Tetragonal ScCu4Sb2 from first principles

This crystal was built from ScCu4P2 (P42/mnm) by replacing P by Sb.

How was it computed?
The geometry is from r2SCAN (VASP, 500 eV cutoff) under symmetry constraints. Values from PBEsol (GPAW) and the machine-learned potential PET-OMat-S follow a separate relaxation.

Computing times, on virtual CPUs of a shared Intel Xeon server
Method | k-points | One run
r2SCAN (VASP) | 4×4×8 | not given
r2SCAN (GPAW) | 4×4×8 | 9.2 min on 8 CPUs
PBEsol (GPAW) | 4×4×8 | 2.6 min on 8 CPUs
MGGAC (VASP) | 4×4×8 | not given
PET-OMat-S | n/a | under 1 s on 1 CPU
One run is the wall time to compute the 14-atom cell from scratch, at fixed geometry with those k-points, plus any analysis of its bands, orbitals and charges, which differs between methods.

The density of states is a broadened average over interpolated bands, and can be 20% or more from the value at the Fermi level itself.

What does the calculation predict?
Property | r2SCAN | PBEsol | PET-OMat-S
Formation energy (eV/atom) | −0.206 | −0.207 | −0.170
Volume per atom (Å³) | 16.90 | 16.46 | 17.15
Bulk modulus (GPa) | n/a | n/a | 92
Density of states within 0.4 eV of E_F (states/eV per atom) | 0.35 | 0.37 | n/a

It has no band gap in r2SCAN, and the states at the Fermi level are mainly Sc d and Cu d.

What is known of its stability?
At 0 K, PET-OMat-S finds a vibration that is very soft or unstable.

Where are the atoms?
The crystal is tetragonal (P42/mnm). Its primitive cell in extended XYZ format, in Å:
14
Lattice="7.5331 0 0 0 7.5331 0 0 0 4.1688" pbc="T T T"
Sb 2.201 2.201 0
Sb 5.333 5.333 0
Sb 1.566 5.967 2.084
Sb 5.967 1.566 2.084
Sc 0 0 0
Sc 3.767 3.767 2.084
Cu 1.011 4.512 0
Cu 6.522 3.021 0
Cu 6.787 4.777 2.084
Cu 0.746 2.756 2.084
Cu 4.777 6.787 2.084
Cu 2.756 0.746 2.084
Cu 3.021 6.522 0
Cu 4.512 1.011 0